Relaxed structures: Ca3VN3

In Ca3VN3, one V atom in 4 was replaced by Cr, Cd or Pb. All runs used one cell of 28 atoms, in which the atoms and the lattice relaxed.

Ca3VN3 (Cmcm), relaxed in r2SCAN+rVV10:
{"group": "Cmcm", "cell": {"a": 8.467, "b": 10.292, "c": 5.038}, "sites": [["Ca", "4c", 0, 0.1083, 0.75], ["Ca", "8g", 0.2138, 0.3846, 0.75], ["N", "4c", 0, 0.1272, 0.25], ["N", "8g", 0.1936, 0.3759, 0.25], ["V", "4c", 0, 0.3029, 0.25]]}

Ca3VN3 (Cmcm), relaxed in HISS:
{"group": "Cmcm", "cell": {"a": 8.478, "b": 10.3, "c": 5.019}, "sites": [["Ca", "4c", 0, 0.1074, 0.75], ["Ca", "8g", 0.2154, 0.3848, 0.75], ["N", "4c", 0, 0.1274, 0.25], ["N", "8g", 0.1917, 0.3754, 0.25], ["V", "4c", 0, 0.3026, 0.25]]}

Cr substituting for V in Ca3VN3 (Cmcm), 1 in 4, spin-polarized, relaxed in HSE06:
{"group": "Imm2", "cell": {"a": 8.478, "b": 10.078, "c": 10.291}, "sites": [["Ca", "2a", 0, 0, 0.1056], ["Ca", "2b", 0, 0.5, 0.1075], ["Ca", "4c", 0.2145, 0, 0.3833], ["Ca", "4c", 0.2165, 0.5, 0.3838], ["Ca", "4d", 0, 0.2469, 0.8908], ["Ca", "8e", 0.214, 0.2502, 0.6151], ["Cr", "2a", 0, 0, 0.6953], ["N", "2a", 0, 0, 0.8754], ["N", "2b", 0, 0.5, 0.8731], ["N", "4c", 0.1895, 0, 0.6284], ["N", "4c", 0.192, 0.5, 0.625], ["N", "4d", 0, 0.252, 0.1272], ["N", "8e", 0.192, 0.249, 0.3757], ["V", "2b", 0, 0.5, 0.6979], ["V", "4d", 0, 0.2501, 0.3025]]}

Cr substituting for V in Ca3VN3 (Cmcm), 1 in 4, spin-polarized, relaxed in PBEsol:
{"group": "Imm2", "cell": {"a": 8.408, "b": 10.029, "c": 10.215}, "sites": [["Ca", "2a", 0, 0, 0.1069], ["Ca", "2b", 0, 0.5, 0.1084], ["Ca", "4c", 0.213, 0, 0.3834], ["Ca", "4c", 0.2147, 0.5, 0.384], ["Ca", "4d", 0, 0.2484, 0.8898], ["Ca", "8e", 0.2129, 0.2504, 0.6151], ["Cr", "2a", 0, 0, 0.697], ["N", "2a", 0, 0, 0.8736], ["N", "2b", 0, 0.5, 0.8731], ["N", "4c", 0.1899, 0, 0.6285], ["N", "4c", 0.1944, 0.5, 0.624], ["N", "4d", 0, 0.2525, 0.1267], ["N", "8e", 0.1945, 0.2487, 0.3763], ["V", "2b", 0, 0.5, 0.697], ["V", "4d", 0, 0.2502, 0.3029]]}

Cr substituting for V in Ca3VN3 (Cmcm), 1 in 4, spin-polarized, relaxed in r2SCAN:
{"group": "Imm2", "cell": {"a": 8.482, "b": 10.087, "c": 10.294}, "sites": [["Ca", "2a", 0, 0, 0.1059], ["Ca", "2b", 0, 0.5, 0.1078], ["Ca", "4c", 0.2142, 0, 0.3833], ["Ca", "4c", 0.2162, 0.5, 0.3838], ["Ca", "4d", 0, 0.2473, 0.8903], ["Ca", "8e", 0.2137, 0.2502, 0.6151], ["Cr", "2a", 0, 0, 0.6956], ["N", "2a", 0, 0, 0.875], ["N", "2b", 0, 0.5, 0.8732], ["N", "4c", 0.1901, 0, 0.6285], ["N", "4c", 0.1931, 0.5, 0.6246], ["N", "4d", 0, 0.2522, 0.127], ["N", "8e", 0.1931, 0.2489, 0.3761], ["V", "2b", 0, 0.5, 0.6974], ["V", "4d", 0, 0.2501, 0.3027]]}

Cr substituting for V in Ca3VN3 (Cmcm), 1 in 4, spin-polarized, relaxed in r2SCAN+rVV10:
{"group": "Imm2", "cell": {"a": 8.458, "b": 10.06, "c": 10.257}, "sites": [["Ca", "2a", 0, 0, 0.1061], ["Ca", "2b", 0, 0.5, 0.108], ["Ca", "4c", 0.214, 0, 0.3834], ["Ca", "4c", 0.2161, 0.5, 0.3837], ["Ca", "4d", 0, 0.2474, 0.8902], ["Ca", "8e", 0.2135, 0.2502, 0.6152], ["Cr", "2a", 0, 0, 0.6953], ["N", "2a", 0, 0, 0.8748], ["N", "2b", 0, 0.5, 0.8733], ["N", "4c", 0.1909, 0, 0.6284], ["N", "4c", 0.1938, 0.5, 0.6245], ["N", "4d", 0, 0.2521, 0.1269], ["N", "8e", 0.1939, 0.2489, 0.3761], ["V", "2b", 0, 0.5, 0.6972], ["V", "4d", 0, 0.2501, 0.303]]}

Cr substituting for V in Ca3VN3 (Cmcm), 1 in 4, spin-polarized, relaxed in HISS:
{"group": "Imm2", "cell": {"a": 8.478, "b": 10.018, "c": 10.271}, "sites": [["Ca", "2a", 0, 0, 0.1052], ["Ca", "2b", 0, 0.5, 0.1069], ["Ca", "4c", 0.2159, 0, 0.3835], ["Ca", "4c", 0.2179, 0.5, 0.3838], ["Ca", "4d", 0, 0.2471, 0.8916], ["Ca", "8e", 0.2154, 0.2502, 0.6151], ["Cr", "2a", 0, 0, 0.6947], ["N", "2a", 0, 0, 0.8751], ["N", "2b", 0, 0.5, 0.873], ["N", "4c", 0.1895, 0, 0.6283], ["N", "4c", 0.1918, 0.5, 0.6252], ["N", "4d", 0, 0.2517, 0.1274], ["N", "8e", 0.1918, 0.2492, 0.3756], ["V", "2b", 0, 0.5, 0.6976], ["V", "4d", 0, 0.2501, 0.3028]]}

Cd substituting for V in Ca3VN3 (Cmcm), 1 in 4, spin-polarized, relaxed in HSE06:
{"group": "Imm2", "cell": {"a": 8.791, "b": 9.953, "c": 10.345}, "sites": [["Ca", "2a", 0, 0, 0.1098], ["Ca", "2b", 0, 0.5, 0.1071], ["Ca", "4c", 0.2251, 0, 0.3874], ["Ca", "4c", 0.2311, 0.5, 0.3728], ["Ca", "4d", 0, 0.2442, 0.8964], ["Ca", "8e", 0.2251, 0.2519, 0.6161], ["Cd", "2a", 0, 0, 0.6639], ["N", "2a", 0, 0, 0.8915], ["N", "2b", 0, 0.5, 0.8707], ["N", "4c", 0.186, 0.5, 0.6273], ["N", "4c", 0.235, 0, 0.623], ["N", "4d", 0, 0.2448, 0.1332], ["N", "8e", 0.1868, 0.2514, 0.3756], ["V", "2b", 0, 0.5, 0.6974], ["V", "4d", 0, 0.2435, 0.3063]]}

Cd substituting for V in Ca3VN3 (Cmcm), 1 in 4, spin-polarized, relaxed in PBEsol:
{"group": "Imm2", "cell": {"a": 8.718, "b": 9.89, "c": 10.256}, "sites": [["Ca", "2a", 0, 0, 0.1106], ["Ca", "2b", 0, 0.5, 0.1082], ["Ca", "4c", 0.2237, 0, 0.3869], ["Ca", "4c", 0.2301, 0.5, 0.373], ["Ca", "4d", 0, 0.2444, 0.8955], ["Ca", "8e", 0.2241, 0.2515, 0.6162], ["Cd", "2a", 0, 0, 0.6631], ["N", "2a", 0, 0, 0.8921], ["N", "2b", 0, 0.5, 0.8707], ["N", "4c", 0.1891, 0.5, 0.6268], ["N", "4c", 0.236, 0, 0.623], ["N", "4d", 0, 0.2451, 0.1327], ["N", "8e", 0.1901, 0.2506, 0.376], ["V", "2b", 0, 0.5, 0.6964], ["V", "4d", 0, 0.2463, 0.3071]]}

Cd substituting for V in Ca3VN3 (Cmcm), 1 in 4, spin-polarized, relaxed in r2SCAN:
{"group": "Imm2", "cell": {"a": 8.789, "b": 9.957, "c": 10.341}, "sites": [["Ca", "2a", 0, 0, 0.1101], ["Ca", "2b", 0, 0.5, 0.1075], ["Ca", "4c", 0.2247, 0, 0.3873], ["Ca", "4c", 0.2307, 0.5, 0.3733], ["Ca", "4d", 0, 0.2442, 0.896], ["Ca", "8e", 0.2247, 0.2515, 0.6161], ["Cd", "2a", 0, 0, 0.6632], ["N", "2a", 0, 0, 0.8919], ["N", "2b", 0, 0.5, 0.8708], ["N", "4c", 0.1875, 0.5, 0.6267], ["N", "4c", 0.2356, 0, 0.6232], ["N", "4d", 0, 0.245, 0.1328], ["N", "8e", 0.1885, 0.2508, 0.3759], ["V", "2b", 0, 0.5, 0.6968], ["V", "4d", 0, 0.245, 0.3067]]}

Cd substituting for V in Ca3VN3 (Cmcm), 1 in 4, spin-polarized, relaxed in r2SCAN+rVV10:
{"group": "Imm2", "cell": {"a": 8.763, "b": 9.93, "c": 10.294}, "sites": [["Ca", "2a", 0, 0, 0.1103], ["Ca", "2b", 0, 0.5, 0.1077], ["Ca", "4c", 0.2246, 0, 0.387], ["Ca", "4c", 0.2304, 0.5, 0.3736], ["Ca", "4d", 0, 0.2444, 0.8957], ["Ca", "8e", 0.2245, 0.2512, 0.6164], ["Cd", "2a", 0, 0, 0.6627], ["N", "2a", 0, 0, 0.8915], ["N", "2b", 0, 0.5, 0.8706], ["N", "4c", 0.1884, 0.5, 0.6264], ["N", "4c", 0.236, 0, 0.6233], ["N", "4d", 0, 0.2452, 0.1327], ["N", "8e", 0.1894, 0.2507, 0.3759], ["V", "2b", 0, 0.5, 0.6961], ["V", "4d", 0, 0.2451, 0.3071]]}

Cd substituting for V in Ca3VN3 (Cmcm), 1 in 4, spin-polarized, relaxed in HISS:
{"group": "Imm2", "cell": {"a": 8.78, "b": 9.916, "c": 10.32}, "sites": [["Ca", "2a", 0, 0, 0.1093], ["Ca", "2b", 0, 0.5, 0.1064], ["Ca", "4c", 0.2259, 0, 0.3876], ["Ca", "4c", 0.232, 0.5, 0.3732], ["Ca", "4d", 0, 0.2447, 0.8968], ["Ca", "8e", 0.2259, 0.2519, 0.6161], ["Cd", "2a", 0, 0, 0.6645], ["N", "2a", 0, 0, 0.8906], ["N", "2b", 0, 0.5, 0.8705], ["N", "4c", 0.1859, 0.5, 0.6271], ["N", "4c", 0.2341, 0, 0.6236], ["N", "4d", 0, 0.245, 0.1333], ["N", "8e", 0.1862, 0.2515, 0.3754], ["V", "2b", 0, 0.5, 0.6969], ["V", "4d", 0, 0.2427, 0.3064]]}

Pb substituting for V in Ca3VN3 (Cmcm), 1 in 4, spin-polarized, relaxed in HSE06:
28
Lattice="4.3724 -5.1726 5.0402 4.3724 5.1774 5.0451 -4.3724 5.1774 5.0451" pbc="T T T"
Ca 2.397 -1.188 3.822
Ca -0.006 1.108 3.772
N 2.32 1.227 3.935
Ca -1.974 6.381 6.231
Ca 1.961 6.381 6.231
N 4.366 -3.817 6.27
V 4.366 -2.024 6.274
N 2.714 -1.314 6.349
Ca 2.436 1.197 6.311
N -1.633 3.905 6.312
N 1.621 3.905 6.312
Ca 4.366 4.078 6.264
N -0.006 1.391 6.407
V -0.006 3.171 6.367
Pb -0.006 7.009 8.393
V 4.366 2.034 8.746
Ca 2.399 -1.236 8.834
Ca 6.334 -1.236 8.834
Ca -0.006 1.132 8.839
N 2.727 1.305 8.847
N 6.005 1.305 8.847
N 4.366 3.83 8.849
Ca 1.963 3.989 8.867
N 2.04 6.405 8.98
N 1.646 3.863 11.394
Ca 4.366 4.112 11.354
Ca 1.924 6.374 11.356
N 4.366 4.064 13.944

Pb substituting for V in Ca3VN3 (Cmcm), 1 in 4, spin-polarized, relaxed in PBEsol:
28
Lattice="4.3512 -5.1374 4.9985 4.3512 5.1387 4.9998 -4.3512 5.1387 4.9998" pbc="T T T"
Ca 2.393 -1.188 3.771
Ca -0.006 1.111 3.757
N 2.283 1.204 3.889
N 4.345 -3.786 6.215
V 4.345 -2 6.242
Ca 4.345 4.041 6.209
Ca -1.966 6.321 6.18
Ca 1.954 6.321 6.181
N 2.685 -1.296 6.286
Ca 2.426 1.2 6.254
N -0.006 1.372 6.344
V -0.006 3.157 6.301
N -1.66 3.874 6.257
N 1.648 3.874 6.257
Pb -0.006 6.939 8.336
Ca -0.006 1.133 8.75
V 4.345 2.007 8.69
Ca 2.402 -1.232 8.771
Ca 6.288 -1.232 8.771
N 2.696 1.288 8.776
N 5.994 1.288 8.776
N 4.345 3.797 8.765
Ca 1.946 3.95 8.771
N 2.056 6.343 8.888
N 1.654 3.843 11.286
Ca 4.345 4.082 11.252
Ca 1.913 6.338 11.254
N 4.345 4.044 13.816

Pb substituting for V in Ca3VN3 (Cmcm), 1 in 4, spin-polarized, relaxed in r2SCAN:
28
Lattice="4.3833 -5.1754 5.0351 4.3833 5.179 5.0387 -4.3833 5.179 5.0387" pbc="T T T"
Ca 2.402 -1.19 3.802
Ca -0.006 1.111 3.787
N 2.306 1.225 3.919
Ca -1.981 6.371 6.228
Ca 1.968 6.371 6.228
N 4.377 -3.815 6.261
V 4.377 -2.02 6.272
N 2.718 -1.307 6.337
Ca 2.442 1.209 6.301
N -1.658 3.903 6.303
N 1.646 3.903 6.303
Ca 4.377 4.074 6.257
N -0.006 1.385 6.393
V -0.006 3.178 6.37
Pb -0.006 7 8.381
V 4.377 2.028 8.745
Ca 2.405 -1.24 8.838
Ca 6.349 -1.24 8.838
Ca -0.006 1.136 8.818
N 2.727 1.298 8.842
N 6.028 1.298 8.842
N 4.377 3.83 8.838
Ca 1.969 3.989 8.841
N 2.065 6.404 8.958
Ca 4.377 4.116 11.341
Ca 1.929 6.388 11.34
N 1.653 3.872 11.376
N 4.377 4.071 13.923

Pb substituting for V in Ca3VN3 (Cmcm), 1 in 4, spin-polarized, relaxed in r2SCAN+rVV10:
28
Lattice="4.3706 -5.1557 5.0197 4.3706 5.159 5.0231 -4.3706 5.159 5.0231" pbc="T T T"
Ca 2.396 -1.187 3.79
Ca -0.006 1.108 3.775
N 2.296 1.222 3.905
N 4.364 -3.8 6.244
Ca 4.364 4.055 6.239
Ca -1.975 6.348 6.211
Ca 1.963 6.348 6.211
V 4.364 -2.008 6.252
N 2.703 -1.3 6.317
Ca 2.44 1.206 6.282
V -0.006 3.169 6.349
N -1.661 3.888 6.286
N 1.648 3.888 6.286
N -0.006 1.38 6.37
Pb -0.006 6.969 8.354
V 4.364 2.015 8.72
Ca 2.402 -1.236 8.811
Ca 6.327 -1.236 8.811
Ca -0.006 1.133 8.791
N 2.711 1.291 8.814
N 6.018 1.291 8.814
N 4.364 3.815 8.809
Ca 1.962 3.972 8.814
N 2.062 6.381 8.928
N 1.655 3.859 11.34
Ca 4.364 4.099 11.305
Ca 1.918 6.365 11.305
N 4.364 4.053 13.879

Pb substituting for V in Ca3VN3 (Cmcm), 1 in 4, spin-polarized, relaxed in HISS:
28
Lattice="4.3559 -5.1637 5.0253 4.3559 5.167 5.0286 -4.3559 5.167 5.0286" pbc="T T T"
Ca -0.006 1.1 3.75
Ca 2.379 -1.184 3.82
N 2.331 1.23 3.923
Ca -1.97 6.37 6.212
Ca 1.957 6.37 6.212
N 4.35 -3.815 6.253
V 4.35 -2.022 6.273
N 2.697 -1.312 6.321
Ca 2.428 1.185 6.295
V -0.006 3.159 6.325
N -1.622 3.894 6.302
N 1.609 3.894 6.302
Ca 4.35 4.074 6.251
N -0.006 1.388 6.389
Pb -0.006 7.012 8.35
V 4.35 2.026 8.72
Ca 2.387 -1.232 8.799
Ca 6.312 -1.232 8.799
Ca -0.006 1.12 8.82
N 2.71 1.302 8.814
N 5.99 1.302 8.814
N 4.35 3.822 8.815
Ca 1.964 3.983 8.849
N 2.012 6.397 8.952
N 1.646 3.855 11.349
Ca 4.35 4.103 11.313
Ca 1.915 6.352 11.324
N 4.35 4.045 13.905
